Relaxed structures: TaNb3C3

In strained TaNb3C3, one Nb atom in 12 (site 2 of 3) was replaced by Ti or Mo. All runs used one cell of 28 atoms, in which the atoms and the lattice normal to the strained plane relaxed.

Ti substituting for Nb (site 2 of 3) in TaNb3C3 (R3m), under +1.5% of biaxial strain in the (0001) plane (on the ordered crystal's own axes), 1 in 12, relaxed in PBE:
{"group": "R3m", "cell": {"a": 6.373, "c": 30.361}, "sites": [["C", "3a", 0, 0, 0.0845], ["C", "3a", 0, 0, 0.5035], ["C", "3a", 0, 0, 0.9949], ["C", "9b", 0.0006, 0.5003, 0.0843], ["C", "9b", 0.1671, 0.3343, 0.3286], ["C", "9b", 0.1682, 0.3364, 0.8368], ["Nb", "3a", 0, 0, 0.3745], ["Nb", "3a", 0, 0, 0.7937], ["Nb", "9b", 0.0003, 0.5001, 0.7946], ["Nb", "9b", 0.1671, 0.3342, 0.7073], ["Nb", "9b", 0.1674, 0.3348, 0.5423], ["Ta", "3a", 0, 0, 0.6247], ["Ta", "9b", 0.1672, 0.3344, 0.9581], ["Ti", "3a", 0, 0, 0.2076]]}

Mo substituting for Nb (site 2 of 3) in TaNb3C3 (R3m), under +1.5% of biaxial strain in the (0001) plane (on the ordered crystal's own axes), 1 in 12, relaxed in PBE:
{"group": "R3m", "cell": {"a": 6.373, "c": 30.284}, "sites": [["C", "3a", 0, 0, 0.0845], ["C", "3a", 0, 0, 0.503], ["C", "3a", 0, 0, 0.9948], ["C", "9b", 0.0011, 0.5005, 0.9951], ["C", "9b", 0.1672, 0.3343, 0.418], ["C", "9b", 0.1673, 0.3347, 0.8373], ["Mo", "3a", 0, 0, 0.2078], ["Nb", "3a", 0, 0, 0.3734], ["Nb", "3a", 0, 0, 0.7945], ["Nb", "9b", 0.0008, 0.5004, 0.7948], ["Nb", "9b", 0.0015, 0.5008, 0.2092], ["Nb", "9b", 0.1671, 0.3342, 0.707], ["Ta", "3a", 0, 0, 0.6254], ["Ta", "9b", 0.1669, 0.3338, 0.9576]]}
